Relaxed structures: HfSTe

Sheets with different numbers of (0001) layers were taken from layered HfSTe, stacked as in the bulk. Indices refer to the conventional cell of the ordered crystal (P63mc). Each sheet stands free in vacuum, and its atoms and in-plane lattice relaxed.

HfSTe (P63mc), relaxed in PBE+D3(BJ) (GPAW):
{"group": "P6_3mc", "cell": {"a": 3.667, "c": 12.934}, "sites": [["Hf", "2b", "1/3", "2/3", 0.7347], ["S", "2b", "1/3", "2/3", 0.1264], ["Te", "2b", "1/3", "2/3", 0.3889]]}

A sheet of HfSTe (P63mc), 1 layer, relaxed in PBE+D3(BJ) (GPAW):
3
Lattice="3.6731 0 0 -1.8365 3.181 0 0 0 16.395" pbc="T T F"
S 0 2.121 6.495
Hf 1.837 1.06 7.9
Te 0 2.121 9.9

A sheet of HfSTe (P63mc), 2 layers, relaxed in PBE+D3(BJ) (GPAW):
6
Lattice="3.6689 0 0 -1.8345 3.1774 0 0 0 22.8719" pbc="T T F"
S 0 2.118 6.481
Hf 1.834 1.059 7.889
Te 0 2.118 9.884
S 1.834 1.059 12.988
Hf 0 2.118 14.389
Te 1.834 1.059 16.391

A sheet of HfSTe (P63mc), 3 layers, relaxed in PBE+D3(BJ) (GPAW):
9
Lattice="3.6674 0 0 -1.8337 3.1761 0 0 0 29.3489" pbc="T T F"
S 0 2.117 6.465
Hf 1.834 1.059 7.873
Te 0 2.117 9.869
S 1.834 1.059 12.975
Hf 0 2.117 14.378
Te 1.834 1.059 16.373
S 0 2.117 19.48
Hf 1.834 1.059 20.88
Te 0 2.117 22.884

A sheet of HfSTe (P63mc), 4 layers, relaxed in PBE+D3(BJ) (GPAW):
12
Lattice="3.6671 0 0 -1.8336 3.1758 0 0 0 35.8259" pbc="T T F"
S 0 2.117 6.46
Hf 1.834 1.059 7.868
Te 0 2.117 9.864
S 1.834 1.059 12.964
Hf 0 2.117 14.366
Te 1.834 1.059 16.362
S 0 2.117 19.463
Hf 1.834 1.059 20.864
Te 0 2.117 22.86
S 1.834 1.059 25.963
Hf 0 2.117 27.363
Te 1.834 1.059 29.367
